Relaxed structures: Hf4CN

In Hf4CN, every Hf atom was replaced by Ti or Zr. Each began in the structure of Hf4CN, and the atoms and the lattice relaxed within its symmetry.

Hf4CN (Cmmm), relaxed in TM (VASP):
{"group": "Cmmm", "cell": {"a": 7.545, "b": 7.557, "c": 3.281}, "sites": [["C", "2a", 0, 0, 0], ["Hf", "4g", 0.2035, 0.5, 0], ["Hf", "4j", 0, 0.2045, 0.5], ["N", "2c", 0, 0.5, 0.5]]}

Ti4CN (Cmmm), relaxed in r2SCAN (VASP):
{"group": "Cmmm", "cell": {"a": 7.039, "b": 7.041, "c": 3.083}, "sites": [["C", "2a", 0, 0, 0], ["N", "2c", 0, 0.5, 0.5], ["Ti", "4g", 0.2012, 0.5, 0], ["Ti", "4j", 0, 0.2039, 0.5]]}

Ti4CN (Cmmm), relaxed in TM (VASP):
{"group": "Cmmm", "cell": {"a": 7.03, "b": 7.032, "c": 3.075}, "sites": [["C", "2a", 0, 0, 0], ["N", "2c", 0, 0.5, 0.5], ["Ti", "4g", 0.2017, 0.5, 0], ["Ti", "4j", 0, 0.2042, 0.5]]}

Zr4CN (Cmmm), relaxed in r2SCAN (VASP):
{"group": "Cmmm", "cell": {"a": 7.704, "b": 7.729, "c": 3.357}, "sites": [["C", "2a", 0, 0, 0], ["N", "2c", 0, 0.5, 0.5], ["Zr", "4g", 0.2017, 0.5, 0], ["Zr", "4j", 0, 0.2042, 0.5]]}

Zr4CN (Cmmm), relaxed in TM (VASP):
{"group": "Cmmm", "cell": {"a": 7.683, "b": 7.703, "c": 3.343}, "sites": [["C", "2a", 0, 0, 0], ["N", "2c", 0, 0.5, 0.5], ["Zr", "4g", 0.2024, 0.5, 0], ["Zr", "4j", 0, 0.2044, 0.5]]}

Ti4CN (Cmmm), held on the lattice of Hf4CN, relaxed in r2SCAN (VASP):
{"group": "Cmmm", "cell": {"a": 7.56, "b": 7.575, "c": 3.293}, "sites": [["C", "2a", 0, 0, 0], ["N", "2c", 0, 0.5, 0.5], ["Ti", "4g", 0.1951, 0.5, 0], ["Ti", "4j", 0, 0.1969, 0.5]]}

Ti4CN (Cmmm), held on the lattice of Hf4CN, relaxed in PBEsol (Quantum ESPRESSO):
{"group": "Cmmm", "cell": {"a": 7.532, "b": 7.55, "c": 3.275}, "sites": [["C", "2a", 0, 0, 0], ["N", "2c", 0, 0.5, 0.5], ["Ti", "4g", 0.1942, 0.5, 0], ["Ti", "4j", 0, 0.1965, 0.5]]}

Ti4CN (Cmmm), held on the lattice of Hf4CN, relaxed in TM (VASP):
{"group": "Cmmm", "cell": {"a": 7.547, "b": 7.559, "c": 3.28}, "sites": [["C", "2a", 0, 0, 0], ["N", "2c", 0, 0.5, 0.5], ["Ti", "4g", 0.197, 0.5, 0], ["Ti", "4j", 0, 0.1982, 0.5]]}
